Relaxed structures: TiPd5Sb

In TiPd5Sb, one Sb atom in 4 was replaced by Cd or Pb. All runs used one cell of 28 atoms, in which the atoms and the lattice relaxed.

TiPd5Sb (P4/mmm), relaxed in PBEsol:
{"group": "P4/mmm", "cell": {"a": 3.923, "c": 7.444}, "sites": [["Pd", "1c", 0.5, 0.5, 0], ["Pd", "4i", 0, 0.5, 0.2541], ["Sb", "1d", 0.5, 0.5, 0.5], ["Ti", "1a", 0, 0, 0]]}

TiPd5Sb (P4/mmm), relaxed in HISS:
{"group": "P4/mmm", "cell": {"a": 3.962, "c": 7.347}, "sites": [["Pd", "1c", 0.5, 0.5, 0], ["Pd", "4i", 0, 0.5, 0.2569], ["Sb", "1d", 0.5, 0.5, 0.5], ["Ti", "1a", 0, 0, 0]]}

TiPd5Sb (P4/mmm), relaxed in HSE06:
{"group": "P4/mmm", "cell": {"a": 3.961, "c": 7.398}, "sites": [["Pd", "1c", 0.5, 0.5, 0], ["Pd", "4i", 0, 0.5, 0.2559], ["Sb", "1d", 0.5, 0.5, 0.5], ["Ti", "1a", 0, 0, 0]]}

Cd substituting for Sb in TiPd5Sb (P4/mmm), 1 in 4, relaxed in r2SCAN:
{"group": "I4/mmm", "cell": {"a": 7.912, "c": 14.895}, "sites": [["Cd", "2b", 0, 0, 0.5], ["Pd", "4d", 0, 0.5, 0.25], ["Pd", "4e", 0, 0, 0.2496], ["Pd", "16n", 0, 0.2501, 0.3745], ["Pd", "16n", 0, 0.2504, 0.1221], ["Sb", "2a", 0, 0, 0], ["Sb", "4c", 0, 0.5, 0], ["Ti", "8f", 0.25, 0.25, 0.25]]}

Cd substituting for Sb in TiPd5Sb (P4/mmm), 1 in 4, relaxed in PBEsol:
{"group": "I4/mmm", "cell": {"a": 7.847, "c": 14.824}, "sites": [["Cd", "2b", 0, 0, 0.5], ["Pd", "4d", 0, 0.5, 0.25], ["Pd", "4e", 0, 0, 0.2497], ["Pd", "16n", 0, 0.2502, 0.3747], ["Pd", "16n", 0, 0.2503, 0.1223], ["Sb", "2a", 0, 0, 0], ["Sb", "4c", 0, 0.5, 0], ["Ti", "8f", 0.25, 0.25, 0.25]]}

Cd substituting for Sb in TiPd5Sb (P4/mmm), 1 in 4, relaxed in HISS:
{"group": "I4/mmm", "cell": {"a": 7.925, "c": 14.663}, "sites": [["Cd", "2b", 0, 0, 0.5], ["Pd", "4d", 0, 0.5, 0.25], ["Pd", "4e", 0, 0, 0.2485], ["Pd", "16n", 0, 0.2506, 0.1202], ["Pd", "16n", 0, 0.2507, 0.3746], ["Sb", "2a", 0, 0, 0], ["Sb", "4c", 0, 0.5, 0], ["Ti", "8f", 0.25, 0.25, 0.25]]}

Cd substituting for Sb in TiPd5Sb (P4/mmm), 1 in 4, relaxed in HSE06:
{"group": "I4/mmm", "cell": {"a": 7.921, "c": 14.767}, "sites": [["Cd", "2b", 0, 0, 0.5], ["Pd", "4d", 0, 0.5, 0.25], ["Pd", "4e", 0, 0, 0.2488], ["Pd", "16n", 0, 0.2506, 0.3744], ["Pd", "16n", 0, 0.2506, 0.1209], ["Sb", "2a", 0, 0, 0], ["Sb", "4c", 0, 0.5, 0], ["Ti", "8f", 0.25, 0.25, 0.25]]}

Pb substituting for Sb in TiPd5Sb (P4/mmm), 1 in 4, relaxed in r2SCAN:
{"group": "I4/mmm", "cell": {"a": 7.9, "c": 15.103}, "sites": [["Pb", "2b", 0, 0, 0.5], ["Pd", "4d", 0, 0.5, 0.25], ["Pd", "4e", 0, 0, 0.2493], ["Pd", "16n", 0, 0.2501, 0.123], ["Pd", "16n", 0, 0.2517, 0.3739], ["Sb", "2a", 0, 0, 0], ["Sb", "4c", 0, 0.5, 0], ["Ti", "8f", 0.25, 0.25, 0.25]]}

Pb substituting for Sb in TiPd5Sb (P4/mmm), 1 in 4, relaxed in PBEsol:
{"group": "I4/mmm", "cell": {"a": 7.832, "c": 15.038}, "sites": [["Pb", "2b", 0, 0, 0.5], ["Pd", "4d", 0, 0.5, 0.25], ["Pd", "4e", 0, 0, 0.2494], ["Pd", "16n", 0, 0.25, 0.123], ["Pd", "16n", 0, 0.2517, 0.3741], ["Sb", "2a", 0, 0, 0], ["Sb", "4c", 0, 0.5, 0], ["Ti", "8f", 0.25, 0.25, 0.25]]}

Pb substituting for Sb in TiPd5Sb (P4/mmm), 1 in 4, relaxed in HISS:
{"group": "I4/mmm", "cell": {"a": 7.903, "c": 14.876}, "sites": [["Pb", "2b", 0, 0, 0.5], ["Pd", "4d", 0, 0.5, 0.25], ["Pd", "4e", 0, 0, 0.2489], ["Pd", "16n", 0, 0.2502, 0.1213], ["Pd", "16n", 0, 0.2519, 0.3749], ["Sb", "2a", 0, 0, 0], ["Sb", "4c", 0, 0.5, 0], ["Ti", "8f", 0.25, 0.25, 0.25]]}

Pb substituting for Sb in TiPd5Sb (P4/mmm), 1 in 4, relaxed in HSE06:
{"group": "I4/mmm", "cell": {"a": 7.905, "c": 14.97}, "sites": [["Pb", "2b", 0, 0, 0.5], ["Pd", "4d", 0, 0.5, 0.25], ["Pd", "4e", 0, 0, 0.249], ["Pd", "16n", 0, 0.2502, 0.1219], ["Pd", "16n", 0, 0.2518, 0.3745], ["Sb", "2a", 0, 0, 0], ["Sb", "4c", 0, 0.5, 0], ["Ti", "8f", 0.25, 0.25, 0.25]]}
